Fe3SeO6 (R3)

This crystal was derived from Fe3SO6 (R3; itself made from Ni3TeO6 by substitution) by replacing S by Se.

VASP relaxed the cell in r2SCAN, with PBE PAW potentials (O, Fe, Se), a 520 eV cutoff, Gaussian smearing of 0.1 eV. A copy was also relaxed with PBEsol (VASP) and the machine-learned potential PET-OMat-S.

Computing times, on virtual CPUs of a shared Intel Xeon server
Method | k-points | One run
r2SCAN (VASP) | 8×8×8 | 24 min on 16 CPUs
PBEsol (VASP) | 8×8×8 | 2.9 min on 6 CPUs
rSCAN (VASP) | 8×8×8 | 9.9 min on 6 CPUs
PET-OMat-S | n/a | under 1 s on 1 CPU
One run is the wall time to compute the 10-atom cell from scratch, at fixed geometry with those k-points, plus any analysis of its bands, orbitals and charges, which differs between methods.

r2SCAN often misses the gap of magnetic compounds like this one. The density of states is a broadened average over interpolated bands, and can be 20% or more from the value at the Fermi level itself. Bulk Fe3SeO6 was computed with one antiparallel order, which can lower its symmetry. At its relaxed geometry under PBEsol, the parallel order ends about 165 meV per magnetic atom higher, and no other order was tried.

Property | r2SCAN | PBEsol | PET-OMat-S
Formation energy (eV/atom) | −1.195 | −0.972 | n/a
Spin moment per atom (μB) | 0.44 | 0.44 | n/a
Volume per atom (Å³) | 11.14 | 10.62 | 11.31
Bulk modulus (GPa) | n/a | n/a | 72
Density of states at E_F (states/eV per atom) | 0.86 | 1.00 | n/a

It has no band gap in r2SCAN, and the states at the Fermi level are mainly Fe d. Local-orbital LDA in the program SIESTA has no result, as its relaxation didn't settle in 14 steps.

At 0 K, PET-OMat-S finds no imaginary vibration in a supercell of 80 atoms.

The crystal is trigonal, R3 (No. 146, hexagonal axes), with a = 5.252 Å, c = 13.989 Å. Its sites are O 9b (0.2761, 0.2989, 0.1193), 9b (0.0437, 0.3795, 0.2886); Se 3a (0, 0, 0.6953); Fe 3a (0, 0, 0.0147), 3a (0, 0, 0.2091), 3a (0, 0, 0.4888).